Relaxed structures: Hf2SSeTe2

The Se and Te atoms of Hf2SSeTe2 were arranged in different patterns on the sites that they share. All patterns used one cell of 12 atoms with 6 of these sites, and the atoms and the lattice relaxed.

Hf2SSeTe2 (P3m1), P3m1 order with 20% unlike pairs, relaxed in PBE+D3(BJ) (VASP):
{"group": "P3m1", "cell": {"a": 3.769, "c": 12.606}, "sites": [["Hf", "1c", "2/3", "1/3", 0.5265], ["Hf", "1c", "2/3", "1/3", 0.9797], ["S", "1a", 0, 0, 0.6295], ["Se", "1b", "1/3", "2/3", 0.8594], ["Te", "1a", 0, 0, 0.1289], ["Te", "1b", "1/3", "2/3", 0.3759]]}

Hf2SSeTe2 (P3m1), P3m1 order with 40% unlike pairs, relaxed in PBE+D3(BJ) (VASP):
{"group": "P3m1", "cell": {"a": 3.762, "c": 12.626}, "sites": [["Hf", "1c", "2/3", "1/3", 0.008], ["Hf", "1c", "2/3", "1/3", 0.5172], ["S", "1a", 0, 0, 0.6206], ["Se", "1a", 0, 0, 0.1287], ["Te", "1b", "1/3", "2/3", 0.3667], ["Te", "1b", "1/3", "2/3", 0.8588]]}

Hf2SSeTe2 (P3m1), P3m1 order with 10% unlike pairs, relaxed in PBE+D3(BJ) (VASP):
{"group": "P3m1", "cell": {"a": 3.76, "c": 25.215}, "sites": [["Hf", "1c", "2/3", "1/3", 0.0035], ["Hf", "1c", "2/3", "1/3", 0.2321], ["Hf", "1c", "2/3", "1/3", 0.5024], ["Hf", "1c", "2/3", "1/3", 0.7462], ["S", "1a", 0, 0, 0.1806], ["S", "1a", 0, 0, 0.6943], ["Se", "1a", 0, 0, 0.9412], ["Se", "1b", "1/3", "2/3", 0.0655], ["Te", "1a", 0, 0, 0.4291], ["Te", "1b", "1/3", "2/3", 0.3076], ["Te", "1b", "1/3", "2/3", 0.5759], ["Te", "1b", "1/3", "2/3", 0.8215]]}
